Crystal record: TaTi4Nb4 (Fmm2)

TaTi4Nb4 was built from Ta5Nb4 (Fmmm) by replacing 80% of the Ta by Ti in an ordered pattern.

r2SCAN: meta-GGA DFT (our DFT code), gave the structure
HSE06: hybrid DFT (our DFT code), relaxed for itself
PBEsol: plane-wave DFT (our DFT code), relaxed for itself
PET-MAD-S 1.6: machine-learned potential, relaxed for itself

Computing times, on virtual CPUs of a shared Intel Xeon server
Method | k-points | One run
r2SCAN (our DFT code) | 7×7×7 | 3.9 min on 1 CPU
r2SCAN (VASP) | 7×7×7 | not given
PBEsol (our DFT code) | 7×7×7 | 2.1 min on 1 CPU
MS-B86bl (VASP) | 7×7×7 | not given
r2SCAN+D3(BJ) (our DFT code) | 7×7×7 | 2.5 min on 1 CPU
HSE06 (our DFT code) | 7×7×7 | 4 min on 8 CPUs
PET-MAD-S 1.6 | n/a | under 1 s on 1 CPU
One run is the wall time to compute the 9-atom cell from scratch, at fixed geometry with those k-points, plus any analysis of its bands, orbitals and charges, which differs between methods.

HSE06 tends to make a metal's bands too wide and its moments too large, so a GGA is often nearer to measurement. The density of states is a broadened average over interpolated bands, and can be 20% or more from the value at the Fermi level itself.

Formation energy (eV/atom): r2SCAN gives 0.056, HSE06 gives 0.091, PBEsol gives 0.042, PET-MAD-S 1.6 gives 0.065
Volume per atom (Å³): r2SCAN gives 17.58, HSE06 gives 17.54, PBEsol gives 17.03, PET-MAD-S 1.6 gives 17.72
Density of states within 0.4 eV of E_F (states/eV per atom): r2SCAN gives 1.51, HSE06 gives 1.12, PBEsol gives 1.57

It has no band gap in r2SCAN, and the states at the Fermi level are mainly Ti d and Nb d. It has none in HSE06 either.

At 0 K, PBEsol finds no imaginary vibration at the zone centre, though PET-MAD-S 1.6 finds a vibration that is very soft or unstable. In r2SCAN it is unstable against its elements.

The crystal is orthorhombic (Fmm2). Its primitive cell in POSCAR format:
TaTi4Nb4
1.0
0 0 4.6209
-4.8924 0 -2.3104
0 -6.9982 -2.3104
Nb Ti Ta
4 4 1
Direct
0.6634 0.6526 0.6742
0.3423 0.3501 0.3345
0.0078 0.3501 0.6655
0.9892 0.6526 0.3258
0.0068 0.0136 0
0.3354 0.6708 0
0.6705 0.998 0.3429
0.3275 0.998 0.6571
0.6571 0.3142 0